Relaxed structures: CoNiZn2

In CoNiZn2, one Ni atom in 8 was replaced by Li, Fe or Pd. All runs used one cell of 32 atoms, in which the atoms and the lattice relaxed.

CoNiZn2 (Fm-3m), relaxed in r2SCAN (VASP):
{"group": "Fm-3m", "cell": {"a": 5.688}, "sites": [["Co", "4a", 0, 0, 0], ["Ni", "4b", 0, 0, 0.5], ["Zn", "8c", 0.25, 0.25, 0.25]]}

Li substituting for Ni in CoNiZn2 (Fm-3m), 1 in 8, relaxed in r2SCAN (VASP):
{"group": "Fm-3m", "cell": {"a": 11.39}, "sites": [["Co", "8c", 0.25, 0.25, 0.25], ["Co", "24e", 0, 0, 0.2496], ["Li", "4b", 0, 0, 0.5], ["Ni", "4a", 0, 0, 0], ["Ni", "24d", 0, 0.25, 0.25], ["Zn", "32f", 0.125, 0.125, 0.125], ["Zn", "32f", 0.1256, 0.1256, 0.3744]]}

Li substituting for Ni in CoNiZn2 (Fm-3m), 1 in 8, relaxed in PBEsol (VASP):
{"group": "Fm-3m", "cell": {"a": 11.354}, "sites": [["Co", "8c", 0.25, 0.25, 0.25], ["Co", "24e", 0, 0, 0.2494], ["Li", "4b", 0, 0, 0.5], ["Ni", "4a", 0, 0, 0], ["Ni", "24d", 0, 0.25, 0.25], ["Zn", "32f", 0.1251, 0.1251, 0.1251], ["Zn", "32f", 0.1255, 0.1255, 0.3745]]}

Fe substituting for Ni in CoNiZn2 (Fm-3m), 1 in 8, spin-polarized, relaxed in r2SCAN (VASP):
{"group": "Fm-3m", "cell": {"a": 11.504}, "sites": [["Co", "8c", 0.25, 0.25, 0.25], ["Co", "24e", 0, 0, 0.2548], ["Fe", "4b", 0, 0, 0.5], ["Ni", "4a", 0, 0, 0], ["Ni", "24d", 0, 0.25, 0.25], ["Zn", "32f", 0.1243, 0.1243, 0.1243], ["Zn", "32f", 0.128, 0.128, 0.372]]}

Fe substituting for Ni in CoNiZn2 (Fm-3m), 1 in 8, spin-polarized, relaxed in PBEsol (VASP):
{"group": "Fm-3m", "cell": {"a": 11.359}, "sites": [["Co", "8c", 0.25, 0.25, 0.25], ["Co", "24e", 0, 0, 0.2534], ["Fe", "4b", 0, 0, 0.5], ["Ni", "4a", 0, 0, 0], ["Ni", "24d", 0, 0.25, 0.25], ["Zn", "32f", 0.1246, 0.1246, 0.1246], ["Zn", "32f", 0.127, 0.127, 0.373]]}

Pd substituting for Ni in CoNiZn2 (Fm-3m), 1 in 8, relaxed in r2SCAN (VASP):
{"group": "Fm-3m", "cell": {"a": 11.43}, "sites": [["Co", "8c", 0.25, 0.25, 0.25], ["Co", "24e", 0, 0, 0.2492], ["Ni", "4a", 0, 0, 0], ["Ni", "24d", 0, 0.25, 0.25], ["Pd", "4b", 0, 0, 0.5], ["Zn", "32f", 0.1248, 0.1248, 0.1248], ["Zn", "32f", 0.1277, 0.1277, 0.3723]]}

Pd substituting for Ni in CoNiZn2 (Fm-3m), 1 in 8, relaxed in PBEsol (VASP):
{"group": "Fm-3m", "cell": {"a": 11.391}, "sites": [["Co", "8c", 0.25, 0.25, 0.25], ["Co", "24e", 0, 0, 0.2494], ["Ni", "4a", 0, 0, 0], ["Ni", "24d", 0, 0.25, 0.25], ["Pd", "4b", 0, 0, 0.5], ["Zn", "32f", 0.1248, 0.1248, 0.1248], ["Zn", "32f", 0.1276, 0.1276, 0.3724]]}
